Trigonal Pd3Sb2S8 from first principles

This crystal was derived from Pd3V2S8 (P-3m1) by replacing V by Sb.

We optimised the atoms and lattice with plane-wave r2SCAN+D3(BJ) in our DFT code, keeping the symmetry. For comparison we relaxed it with the hybrid HSE06+D3(BJ) (our DFT code) and rVV10 (our DFT code).

Computing times, on virtual CPUs of a shared AMD EPYC server
Method | k-points | One run
r2SCAN+D3(BJ) (our DFT code) | 5×5×5 | 81 s on 1 CPU
r2SCAN+D3(BJ) (VASP) | 5×5×5 | not given
rVV10 (our DFT code) | 5×5×5 | 46 s on 1 CPU
r2SCAN+SOC (our DFT code) | 5×5×5 | 81 s on 4 CPUs
HSE06+D3(BJ) (our DFT code) | 3×3×3 | 46 s on 2 CPUs
One run is the wall time to compute the 13-atom cell from scratch, at fixed geometry with those k-points, plus any analysis of its bands, orbitals and charges, which differs between methods. Semilocal runs correct the energies, forces and stresses of HSE06+D3(BJ) (our DFT code) for a coarse k-mesh, and a single run's time leaves them out.

The cell's proportions changed by 30% as it relaxed. Spin-orbit coupling is left out of the properties listed below, though the crystal holds Sb. The formation energy's elemental references include the S8 molecule. HSE06+D3(BJ) (our DFT code): In tests on layered crystals, this functional made a layer's own lattice about 1% too small, and put the layers about 3% too close. The HSE06+D3(BJ) k-mesh is coarse, which can put its gap about 0.05 eV off.

data_Pd3Sb2S8
_symmetry_space_group_name_H-M 'P-3m1'
_symmetry_Int_Tables_number 164
_cell_length_a 6.913
_cell_length_b 6.913
_cell_length_c 7.853
_cell_angle_alpha 90
_cell_angle_beta 90
_cell_angle_gamma 120
loop_
_atom_site_label
_atom_site_fract_x
_atom_site_fract_y
_atom_site_fract_z
S1 0.6667 0.3333 0.3681
S2 0.1701 0.3402 0.1632
Sb1 0.3333 0.6667 0.3463
Pd1 0 0.5 0

Sb has 4 S at 2.24 to 2.43 Å; Pd has 4 S at 2.35 Å.

At 0 K, rVV10 finds no imaginary vibration at the zone centre.

Property | r2SCAN+D3(BJ) | HSE06+D3(BJ) | rVV10
Band gap (eV) | 1.16 | 1.86 | 0.61
Formation energy (eV/atom) | −0.264 | −0.287 | −0.218
Volume per atom (Å³) | 25.00 | 23.84 | 25.85
Harmonic-mean electron mass (m_e) | 0.406 | 0.365 | 0.338
Harmonic-mean hole mass (m_e) | 1.44 | 1.55 | 1.41
Highest TO phonon at Γ (cm⁻¹) | n/a | n/a | 403

In r2SCAN+D3(BJ) the gap is indirect; the valence edge is mainly Pd d and S p; the conduction edge is mainly S p and Sb s.